Crystal record: Hg2BiI (R3m)

Hg2BiI was built from Hg2AsCl (R3m; itself made from CdTe by substitution) by replacing As by Bi, then replacing Cl by I.

Method
PBE: plane-wave DFT (VASP), gave the structure
PET-MAD-S 1.6: machine-learned potential, relaxed for itself

Computing times, on virtual CPUs of a shared server
Method | k-points | One run
PBE (VASP) | 10×10×10 | 3.8 min on 1 CPU
r2SCAN (VASP) | 10×10×10 | 10 min on 2 CPUs
PET-MAD-S 1.6 | n/a | under 1 s on 1 CPU
One run is the wall time to compute the 4-atom cell from scratch, at fixed geometry with those k-points, plus any analysis of its bands, orbitals and charges, which differs between methods.

A machine-learned potential finds that this structure, once disturbed, distorts and gains at least 58 meV per atom. The formation energy's elemental references include the I2 molecule.

Properties
Property | PBE | PET-MAD-S 1.6
Formation energy (eV/atom) | −0.103 | −0.108
Volume per atom (Å³) | 42.73 | 40.13

It has no band gap in PBE.

Stability
At 0 K, PET-MAD-S 1.6 finds a vibration that is very soft or unstable.

Structure
{"space_group": "R3m (No. 160, hexagonal axes)", "abc_angstrom": [5.015, 5.015, 23.541], "angles": [90, 90, 120], "sites": [["I", "3a", 0, 0, 0.8786], ["Bi", "3a", 0, 0, 0.3627], ["Hg", "3a", 0, 0, 0.0256], ["Hg", "3a", 0, 0, 0.4831]]}